Computed properties of W2MoCrC4 (Cm)

W2MoCrC4 was derived from W2MoCrC4 (Pmm2; itself made from WMoC2 by substitution) by rearranging the Mo and W atoms into a pattern of space group Cm.

Structure relaxed by r2SCAN in the program VASP. Relaxed separately: PBEsol (VASP) and the machine-learned potential PET-OMat-S.

Computing times, on virtual CPUs of a shared Intel Xeon server
Method | k-points | One run
r2SCAN (VASP) | 7×7×7 | not given
r2SCAN (GPAW) | 7×7×7 | 15 min on 8 CPUs
PBEsol (VASP) | 7×7×7 | not given
SCAN (GPAW) | 7×7×7 | 13 min on 8 CPUs
PET-OMat-S | n/a | under 1 s on 1 CPU
One run is the wall time to compute the 16-atom cell from scratch, at fixed geometry with those k-points, plus any analysis of its bands, orbitals and charges, which differs between methods.

The properties listed below are for a state with no moment on Cr. The formation energy's elemental references include diamond-cubic C. The density of states is a broadened average over interpolated bands, and can be 20% or more from the value at the Fermi level itself. The k-mesh alone can make changes of about 3% in the density of states, so its trend here is hardly resolved.

Method | Formation energy (eV/atom) | Volume per atom (Å³) | Bulk modulus (GPa) | Density of states within 0.4 eV of E_F (states/eV per atom)
r2SCAN | −0.093 | 9.95 | n/a | 0.23
PBEsol | −0.157 | 9.79 | n/a | 0.24
PET-OMat-S | −0.115 | 10.02 | 344 | n/a

It has no band gap in r2SCAN, and the states at the Fermi level are mainly Cr d and W d.

At 0 K, PET-OMat-S finds no imaginary vibration at the zone centre. In r2SCAN another ordering, of space group Pmm2, lies 4 meV/atom lower.

The crystal is monoclinic (Cm). Its primitive cell in extended XYZ format, in Å:
16
Lattice="-2.8814 0 -4.9658 2.8815 0 -4.9659 2.8815 -5.5646 0" pbc="T T T"
C -0.005 -1.438 -4.99
C 2.886 -1.439 -4.996
C 1.437 -1.417 -2.458
C 1.445 -1.416 -7.427
C 0.005 -4.126 -4.996
C 2.876 -4.127 -4.99
C 1.445 -4.148 -2.461
C 1.437 -4.147 -7.423
Cr 1.441 -2.784 -0.818
Cr 1.441 -2.781 -5.784
Mo 1.444 0 -5.796
Mo 0.003 0 -8.273
W -1.444 0 -5.793
W -0.003 0 -3.303
W 0 -2.786 -3.318
W 2.882 -2.778 -3.318